Relaxed structures: Ta2Nb2Mo2C3

Biaxial strain was applied to Ta2Nb2Mo2C3 in the (001) plane. Positive strain is tensile. Indices refer to the conventional cell of the ordered crystal (C2/m). The atoms and the rest of the lattice relaxed, so that the only stress is the imposed one.

Ta2Nb2Mo2C3 (C2/m), -3% biaxial strain in the (001) plane, relaxed in PBEsol (GPAW):
{"group": "C2/m", "cell": {"a": 10.724, "b": 2.989, "c": 7.282, "beta": 102.82}, "sites": [["C", "2c", 0, 0, 0.5], ["C", "4i", 0.1675, 0.5, 0.8325], ["Mo", "4i", 0.1406, 0.5, 0.5304], ["Nb", "4i", 0.0247, 0, 0.7998], ["Ta", "4i", 0.1912, 0.5, 0.1406]]}

Ta2Nb2Mo2C3 (C2/m), -1.5% biaxial strain in the (001) plane, relaxed in PBEsol (GPAW):
{"group": "C2/m", "cell": {"a": 10.892, "b": 3.035, "c": 7.208, "beta": 102.7}, "sites": [["C", "2c", 0, 0, 0.5], ["C", "4i", 0.1674, 0.5, 0.8328], ["Mo", "4i", 0.1383, 0.5, 0.5284], ["Nb", "4i", 0.0261, 0, 0.8027], ["Ta", "4i", 0.1933, 0.5, 0.1438]]}

Ta2Nb2Mo2C3 (C2/m), +1.5% biaxial strain in the (001) plane, relaxed in PBEsol (GPAW):
{"group": "C2/m", "cell": {"a": 11.226, "b": 3.128, "c": 7.098, "beta": 102.92}, "sites": [["C", "2c", 0, 0, 0.5], ["C", "4i", 0.1672, 0.5, 0.8335], ["Mo", "4i", 0.1337, 0.5, 0.5259], ["Nb", "4i", 0.0287, 0, 0.8069], ["Ta", "4i", 0.1968, 0.5, 0.1479]]}

Ta2Nb2Mo2C3 (C2/m), +3% biaxial strain in the (001) plane, relaxed in PBEsol (GPAW):
{"group": "C2/m", "cell": {"a": 11.391, "b": 3.174, "c": 7.051, "beta": 103.05}, "sites": [["C", "2c", 0, 0, 0.5], ["C", "4i", 0.1673, 0.5, 0.8339], ["Mo", "4i", 0.1317, 0.5, 0.5249], ["Nb", "4i", 0.0301, 0, 0.8087], ["Ta", "4i", 0.1985, 0.5, 0.1496]]}

Ta2Nb2Mo2C3 (C2/m), +3% biaxial strain in the (001) plane, other dimensions held, relaxed in PBEsol (GPAW):
{"group": "C2/m", "cell": {"a": 11.391, "b": 3.174, "c": 7.16, "beta": 103.15}, "sites": [["C", "2c", 0, 0, 0.5], ["C", "4i", 0.1673, 0.5, 0.8338], ["Mo", "4i", 0.132, 0.5, 0.5266], ["Nb", "4i", 0.0299, 0, 0.8066], ["Ta", "4i", 0.198, 0.5, 0.1475]]}
